Relaxed structures: NiFe

One point defect at a time was put into NiFe: Ni-on-Fe antisite; Ni vacancy. The perfect cell has 32 atoms. Its lattice was held, and the atoms relaxed.

A neutral Ni-on-Fe antisite in NiFe (R-3m), 32-atom cell, spin-polarized, relaxed in PBEsol (Quantum ESPRESSO):
{"group": "R-3m", "cell": {"a": 9.902, "c": 12.203}, "sites": [["Fe", "9d", 0, 0.5, 0.5], ["Fe", "18g", 0, 0.2498, 0.5], ["Fe", "18h", 0.0837, 0.1674, 0.1667], ["Ni", "3a", 0, 0, 0], ["Ni", "3b", 0, 0, 0.5], ["Ni", "9e", 0, 0.5, 0], ["Ni", "18f", 0, 0.2503, 0], ["Ni", "18h", 0.0828, 0.1657, 0.6663]]}

A neutral Ni vacancy in NiFe (R-3m), 32-atom cell, spin-polarized, relaxed in PBEsol (Quantum ESPRESSO):
{"group": "R-3m", "cell": {"a": 9.902, "c": 12.203}, "sites": [["Fe", "3b", 0, 0, 0.5], ["Fe", "9d", 0, 0.5, 0.5], ["Fe", "18g", 0, 0.2498, 0.5], ["Fe", "18h", 0.0829, 0.1658, 0.1635], ["Ni", "9e", 0, 0.5, 0], ["Ni", "18f", 0, 0.249, 0], ["Ni", "18h", 0.0834, 0.1668, 0.6676]]}
